Relaxed structures: K2HCl

One point defect at a time was put into K2HCl: H vacancy; K vacancy; K interstitial. The perfect cell has 28 atoms. Its lattice was held, and the atoms relaxed.

K2HCl (R-3m), relaxed in PBE (VASP):
{"group": "R-3m", "cell": {"a": 4.293, "c": 21.149}, "sites": [["Cl", "3a", 0, 0, 0], ["H", "3b", 0, 0, 0.5], ["K", "6c", 0, 0, 0.2425]]}

A neutral H vacancy in K2HCl (R-3m), 28-atom cell, spin-polarized, relaxed in PBE (VASP):
{"group": "R-3", "cell": {"a": 11.359, "c": 21.149}, "sites": [["Cl", "3a", 0, 0, 0], ["Cl", "18f", 0.052, 0.2384, 0.6661], ["H", "18f", 0.0439, 0.2341, 0.1671], ["K", "6c", 0, 0, 0.2427], ["K", "18f", 0.0446, 0.2361, 0.9085], ["K", "18f", 0.0517, 0.2484, 0.422]]}

A neutral K vacancy in K2HCl (R-3m), 28-atom cell, spin-polarized, relaxed in PBE (VASP):
{"group": "R3", "cell": {"a": 11.359, "c": 21.149}, "sites": [["Cl", "3a", 0, 0, 0.9974], ["Cl", "9b", 0.0544, 0.2536, 0.6641], ["Cl", "9b", 0.146, 0.7148, 0.9995], ["H", "3a", 0, 0, 0.5007], ["H", "9b", 0.0398, 0.2337, 0.1655], ["H", "9b", 0.1169, 0.7225, 0.5059], ["K", "3a", 0, 0, 0.2418], ["K", "9b", 0.0505, 0.2441, 0.4223], ["K", "9b", 0.052, 0.2366, 0.9061], ["K", "9b", 0.1397, 0.7123, 0.7548], ["K", "9b", 0.1524, 0.7195, 0.2491]]}

A neutral K interstitial in K2HCl (R-3m), 28-atom cell, spin-polarized, relaxed in PBE (VASP):
{"group": "R3", "cell": {"a": 11.359, "c": 21.149}, "sites": [["Cl", "3a", 0, 0, 0.5774], ["Cl", "9b", 0.0631, 0.2434, 0.2334], ["Cl", "9b", 0.1375, 0.7095, 0.5666], ["H", "3a", 0, 0, 0.0821], ["H", "9b", 0.0272, 0.2268, 0.7372], ["H", "9b", 0.1547, 0.7092, 0.0691], ["K", "3a", 0, 0, 0.3245], ["K", "3a", 0, 0, 0.8002], ["K", "3a", 0, 0, 0.9669], ["K", "9b", 0.0372, 0.4316, 0.6696], ["K", "9b", 0.0511, 0.23, 0.4824], ["K", "9b", 0.1316, 0.7037, 0.3295], ["K", "9b", 0.1527, 0.7243, 0.8108]]}
